Relaxed structures: Cs2Al2P2S

One point defect at a time was put into Cs2Al2P2S: S vacancy; P-on-S antisite. The perfect cell has 35 atoms. Its lattice was held, and the atoms relaxed.

Cs2Al2P2S (C2/m), relaxed in HSE06:
{"group": "C2/m", "cell": {"a": 13.124, "b": 3.979, "c": 8.754, "beta": 120.71}, "sites": [["Al", "4i", 0.1902, 0, 0.0551], ["Cs", "4i", 0.0721, 0.5, 0.3528], ["P", "4i", 0.2035, 0, 0.7909], ["S", "2a", 0, 0, 0]]}

Cs2Al2P2S (C2/m), relaxed in r2SCAN+rVV10:
{"group": "C2/m", "cell": {"a": 13.033, "b": 3.954, "c": 8.695, "beta": 121.21}, "sites": [["Al", "4i", 0.1911, 0, 0.0562], ["Cs", "4i", 0.0763, 0.5, 0.3595], ["P", "4i", 0.2005, 0, 0.787], ["S", "2a", 0, 0, 0]]}

A neutral S vacancy in Cs2Al2P2S (C2/m), 35-atom cell, relaxed in HSE06:
{"group": "P-1", "cell": {"a": 9.616, "b": 9.831, "c": 11.916, "alpha": 112.93, "beta": 95.13, "gamma": 104.43}, "sites": [["Al", "2i", 0.0545, 0.9985, 0.6204], ["Al", "2i", 0.1335, 0.1841, 0.1636], ["Al", "2i", 0.2528, 0.1987, 0.4171], ["Al", "2i", 0.3461, 0.4019, 0.979], ["Al", "2i", 0.4494, 0.3962, 0.2204], ["Cs", "2i", 0.0923, 0.4416, 0.7036], ["Cs", "2i", 0.11, 0.7602, 0.0954], ["Cs", "2i", 0.2876, 0.643, 0.5011], ["Cs", "2i", 0.3059, 0.9552, 0.9001], ["Cs", "2i", 0.492, 0.843, 0.3011], ["P", "2i", 0.0266, 0.2342, 0.3493], ["P", "2i", 0.1711, 0.9631, 0.445], ["P", "2i", 0.2244, 0.4326, 0.1507], ["P", "2i", 0.3664, 0.1562, 0.2399], ["P", "2i", 0.43, 0.6378, 0.9533], ["S", "2i", 0.1965, 0.1958, 0.8038], ["S", "2i", 0.4014, 0.4008, 0.5988]]}

A neutral S vacancy in Cs2Al2P2S (C2/m), 35-atom cell, relaxed in PBEsol:
{"group": "P-1", "cell": {"a": 9.48, "b": 9.683, "c": 11.837, "alpha": 113.19, "beta": 95.11, "gamma": 103.71}, "sites": [["Al", "2i", 0.0546, 0.9964, 0.6193], ["Al", "2i", 0.1317, 0.1835, 0.1624], ["Al", "2i", 0.253, 0.1973, 0.4155], ["Al", "2i", 0.3458, 0.4038, 0.9801], ["Al", "2i", 0.4487, 0.3943, 0.2196], ["Cs", "2i", 0.0916, 0.4408, 0.7028], ["Cs", "2i", 0.1119, 0.7575, 0.0949], ["Cs", "2i", 0.286, 0.6438, 0.5013], ["Cs", "2i", 0.3074, 0.9525, 0.8993], ["Cs", "2i", 0.4919, 0.8444, 0.3018], ["P", "2i", 0.0245, 0.2392, 0.3508], ["P", "2i", 0.1735, 0.9585, 0.4428], ["P", "2i", 0.2216, 0.4372, 0.1528], ["P", "2i", 0.368, 0.1501, 0.2367], ["P", "2i", 0.4281, 0.6426, 0.9551], ["S", "2i", 0.1955, 0.1945, 0.8049], ["S", "2i", 0.4019, 0.4008, 0.5985]]}

A neutral S vacancy in Cs2Al2P2S (C2/m), 35-atom cell, relaxed in r2SCAN:
{"group": "P-1", "cell": {"a": 9.622, "b": 9.817, "c": 11.904, "alpha": 113.08, "beta": 95.05, "gamma": 104.49}, "sites": [["Al", "2i", 0.0544, 0.998, 0.6199], ["Al", "2i", 0.1345, 0.1863, 0.1653], ["Al", "2i", 0.2528, 0.1982, 0.4172], ["Al", "2i", 0.3463, 0.4025, 0.9793], ["Al", "2i", 0.4499, 0.3961, 0.2201], ["Cs", "2i", 0.0905, 0.4431, 0.7033], ["Cs", "2i", 0.1107, 0.7581, 0.0951], ["Cs", "2i", 0.2868, 0.6444, 0.5017], ["Cs", "2i", 0.3072, 0.9539, 0.8994], ["Cs", "2i", 0.4901, 0.8449, 0.3017], ["P", "2i", 0.0272, 0.2357, 0.3509], ["P", "2i", 0.1707, 0.9619, 0.4442], ["P", "2i", 0.2256, 0.4348, 0.1519], ["P", "2i", 0.3668, 0.1561, 0.2399], ["P", "2i", 0.4303, 0.6389, 0.9543], ["S", "2i", 0.1972, 0.1964, 0.8031], ["S", "2i", 0.4013, 0.4005, 0.5989]]}

A neutral S vacancy in Cs2Al2P2S (C2/m), 35-atom cell, relaxed in r2SCAN+rVV10:
{"group": "P-1", "cell": {"a": 9.551, "b": 9.721, "c": 11.839, "alpha": 113.29, "beta": 94.93, "gamma": 104.21}, "sites": [["Al", "2i", 0.0547, 0.9972, 0.6196], ["Al", "2i", 0.1323, 0.1836, 0.1628], ["Al", "2i", 0.253, 0.1975, 0.4163], ["Al", "2i", 0.346, 0.4032, 0.9796], ["Al", "2i", 0.4496, 0.395, 0.2197], ["Cs", "2i", 0.0896, 0.4443, 0.7031], ["Cs", "2i", 0.112, 0.7556, 0.0949], ["Cs", "2i", 0.2856, 0.6457, 0.5019], ["Cs", "2i", 0.3089, 0.9522, 0.8984], ["Cs", "2i", 0.4891, 0.8464, 0.3026], ["P", "2i", 0.0264, 0.2376, 0.351], ["P", "2i", 0.1714, 0.9594, 0.4428], ["P", "2i", 0.2242, 0.436, 0.1528], ["P", "2i", 0.3666, 0.1525, 0.2377], ["P", "2i", 0.4298, 0.6416, 0.9556], ["S", "2i", 0.1972, 0.1966, 0.8029], ["S", "2i", 0.4015, 0.4006, 0.5987]]}

A neutral P-on-S antisite in Cs2Al2P2S (C2/m), 35-atom cell, spin-polarized, relaxed in HSE06:
{"group": "P-1", "cell": {"a": 9.616, "b": 9.831, "c": 11.916, "alpha": 112.93, "beta": 95.13, "gamma": 104.43}, "sites": [["Al", "2i", 0.0529, 0.9982, 0.6209], ["Al", "2i", 0.1495, 0.2048, 0.1827], ["Al", "2i", 0.2547, 0.199, 0.4218], ["Al", "2i", 0.3459, 0.4011, 0.9799], ["Al", "2i", 0.4553, 0.3993, 0.2213], ["Cs", "2i", 0.0883, 0.4403, 0.7033], ["Cs", "2i", 0.1197, 0.7554, 0.0994], ["Cs", "2i", 0.2907, 0.6409, 0.5005], ["Cs", "2i", 0.3135, 0.95, 0.8969], ["Cs", "2i", 0.497, 0.8458, 0.3022], ["P", "1a", 0, 0, 0], ["P", "2i", 0.0306, 0.2401, 0.3571], ["P", "2i", 0.1713, 0.9619, 0.4463], ["P", "2i", 0.2318, 0.4411, 0.1566], ["P", "2i", 0.3753, 0.165, 0.2493], ["P", "2i", 0.4288, 0.6378, 0.9548], ["S", "2i", 0.1914, 0.193, 0.8078], ["S", "2i", 0.3968, 0.3981, 0.6026]]}

A neutral P-on-S antisite in Cs2Al2P2S (C2/m), 35-atom cell, spin-polarized, relaxed in PBEsol:
{"group": "P-1", "cell": {"a": 9.48, "b": 9.683, "c": 11.837, "alpha": 113.19, "beta": 95.11, "gamma": 103.71}, "sites": [["Al", "2i", 0.0532, 0.9965, 0.6199], ["Al", "2i", 0.1487, 0.2052, 0.1826], ["Al", "2i", 0.2547, 0.1975, 0.4207], ["Al", "2i", 0.3459, 0.4029, 0.9808], ["Al", "2i", 0.4551, 0.3975, 0.2203], ["Cs", "2i", 0.0872, 0.4408, 0.7039], ["Cs", "2i", 0.1208, 0.7555, 0.0994], ["Cs", "2i", 0.2898, 0.6412, 0.5005], ["Cs", "2i", 0.3144, 0.9498, 0.8977], ["Cs", "2i", 0.4963, 0.8475, 0.3023], ["P", "1a", 0, 0, 0], ["P", "2i", 0.0281, 0.2451, 0.3591], ["P", "2i", 0.1735, 0.957, 0.444], ["P", "2i", 0.2295, 0.446, 0.1585], ["P", "2i", 0.3775, 0.1602, 0.2472], ["P", "2i", 0.4269, 0.6427, 0.9569], ["S", "2i", 0.1907, 0.1921, 0.8086], ["S", "2i", 0.3966, 0.3977, 0.6029]]}

A neutral P-on-S antisite in Cs2Al2P2S (C2/m), 35-atom cell, spin-polarized, relaxed in r2SCAN:
{"group": "P-1", "cell": {"a": 9.622, "b": 9.817, "c": 11.904, "alpha": 113.08, "beta": 95.05, "gamma": 104.49}, "sites": [["Al", "2i", 0.0529, 0.9979, 0.6205], ["Al", "2i", 0.1495, 0.2047, 0.1827], ["Al", "2i", 0.2545, 0.1986, 0.4215], ["Al", "2i", 0.3462, 0.4016, 0.9801], ["Al", "2i", 0.4551, 0.3988, 0.221], ["Cs", "2i", 0.0878, 0.4439, 0.7048], ["Cs", "2i", 0.1191, 0.7528, 0.0979], ["Cs", "2i", 0.2896, 0.6435, 0.5017], ["Cs", "2i", 0.3144, 0.9492, 0.8962], ["Cs", "2i", 0.4948, 0.8485, 0.3036], ["P", "1a", 0, 0, 0], ["P", "2i", 0.0308, 0.2408, 0.3577], ["P", "2i", 0.1708, 0.9608, 0.4453], ["P", "2i", 0.232, 0.4417, 0.157], ["P", "2i", 0.3749, 0.1641, 0.2486], ["P", "2i", 0.4293, 0.6388, 0.9556], ["S", "2i", 0.1926, 0.194, 0.8067], ["S", "2i", 0.3972, 0.3982, 0.6024]]}

A neutral P-on-S antisite in Cs2Al2P2S (C2/m), 35-atom cell, spin-polarized, relaxed in r2SCAN+rVV10:
{"group": "P-1", "cell": {"a": 9.551, "b": 9.721, "c": 11.839, "alpha": 113.29, "beta": 94.93, "gamma": 104.21}, "sites": [["Al", "2i", 0.0532, 0.9972, 0.6201], ["Al", "2i", 0.1493, 0.2056, 0.1832], ["Al", "2i", 0.2545, 0.1978, 0.4212], ["Al", "2i", 0.3461, 0.4023, 0.9804], ["Al", "2i", 0.4552, 0.3981, 0.2206], ["Cs", "2i", 0.0873, 0.4469, 0.7064], ["Cs", "2i", 0.119, 0.7501, 0.0965], ["Cs", "2i", 0.2889, 0.6458, 0.5029], ["Cs", "2i", 0.315, 0.9471, 0.895], ["Cs", "2i", 0.4938, 0.851, 0.3049], ["P", "1a", 0, 0, 0], ["P", "2i", 0.0301, 0.2437, 0.3594], ["P", "2i", 0.1712, 0.9578, 0.4437], ["P", "2i", 0.2315, 0.4445, 0.1585], ["P", "2i", 0.3753, 0.1613, 0.2472], ["P", "2i", 0.4289, 0.6417, 0.9571], ["S", "2i", 0.1926, 0.1939, 0.8067], ["S", "2i", 0.3971, 0.3981, 0.6025]]}
